Computed properties of Pt12ZnAl3 (P4/mmm)

This crystal was derived from Ni12ZnAl3 (P4/mmm) by replacing Ni by Pt.

We optimised the atoms and lattice with plane-wave PBE in VASP, keeping the symmetry. For comparison we relaxed it with the machine-learned potential PET-OMat-S.

Computing times, on virtual CPUs of a shared server
Method | k-points | One run
PBE (VASP) | 9×9×2 | 2 min on 8 CPUs
TPSS (VASP) | 9×9×2 | 36 min on 6 CPUs
PET-OMat-S | n/a | under 1 s on 1 CPU
One run is the wall time to compute the 16-atom cell from scratch, at fixed geometry with those k-points, plus any analysis of its bands, orbitals and charges, which differs between methods.

The density of states is a broadened average over interpolated bands, and can be 20% or more from the value at the Fermi level itself.

The crystal is tetragonal (P4/mmm). Its primitive cell in extended XYZ format, in Å:
16
Lattice="3.9206 0 0 0 3.9206 0 0 0 15.6817" pbc="T T T"
Al 0 0 3.896
Al 0 0 7.841
Al 0 0 11.786
Pt 1.96 1.96 0
Pt 1.96 1.96 3.939
Pt 1.96 1.96 7.841
Pt 1.96 1.96 11.742
Pt 1.96 0 1.989
Pt 1.96 0 5.884
Pt 1.96 0 9.798
Pt 1.96 0 13.692
Pt 0 1.96 1.989
Pt 0 1.96 5.884
Pt 0 1.96 9.798
Pt 0 1.96 13.692
Zn 0 0 0

Property | PBE | PET-OMat-S
Formation energy (eV/atom) | −0.596 | −0.605
Volume per atom (Å³) | 15.07 | 15.06
Bulk modulus (GPa) | n/a | 207
Density of states within 0.4 eV of E_F (states/eV per atom) | 0.67 | n/a

It has no band gap in PBE, and the states at the Fermi level are mainly Pt d.

At 0 K, PET-OMat-S finds it unstable, with imaginary vibration in a supercell of 64 atoms (down to 32i cm⁻¹).